Computed properties of Ba4HfZr3O10S2 (P4mm)

This crystal was derived from Ba2Hf2O5S (I4/mmm; itself made from BaHfO3 by substitution) by replacing 75% of the Hf by Zr in an ordered pattern.

PBE: plane-wave DFT (VASP), gave the structure
MACE-MPA-0: machine-learned potential, relaxed for itself

Computing times, on virtual CPUs of a shared server
Method | k-points | One run
PBE (VASP) | 4×4×2 | 3.2 min on 2 CPUs
MACE-MPA-0 | n/a | under 1 s on 1 CPU
One run is the wall time to compute the 20-atom cell from scratch, at fixed geometry with those k-points, plus any analysis of its bands, orbitals and charges, which differs between methods.

The formation energy's elemental references include the S8 molecule. In PBE, the conduction edge lies off the points of symmetry and was only roughly located, which at times puts the electron mass 10% or more off.

Property | Method and value
Band gap (eV) | PBE gives 2.29
Formation energy (eV/atom) | PBE gives −2.972, MACE-MPA-0 gives −3.074
Volume per atom (Å³) | PBE gives 16.84, MACE-MPA-0 gives 17.05
Bulk modulus (GPa) | MACE-MPA-0 gives 105
Harmonic-mean electron mass (m_e) | PBE gives 0.661

In PBE the valence edge is mainly S p and O p; the conduction edge is mainly Zr d. In Quantum ESPRESSO, PBE gives a harmonic-mean electron mass of 0.755 m_e.

At 0 K, MACE-MPA-0 finds no imaginary vibration in a supercell of 80 atoms.

The crystal is tetragonal (P4mm). Its primitive cell in extended XYZ format, in Å:
20
Lattice="4.2254 0 -4.2254 4.2254 0 4.2254 0 -9.431 0" pbc="T T T"
O 4.225 -6.963 -2.111
O 4.225 -2.248 2.102
O 2.124 -2.248 0
O 6.336 -6.963 0
O 0 -9.386 0
O 4.225 -4.701 0
O 4.225 -6.963 2.111
O 4.225 -2.248 -2.102
O 2.115 -6.963 0
O 6.327 -2.248 0
S 0 -4.663 0
S 4.225 -9.37 0
Ba 2.113 -0.232 -2.113
Ba 2.113 -4.966 2.113
Ba 2.113 -0.232 2.113
Ba 2.113 -4.966 -2.113
Zr 0 -2.19 0
Zr 0 -7.279 0
Zr 4.225 -2.576 0
Hf 4.225 -6.904 0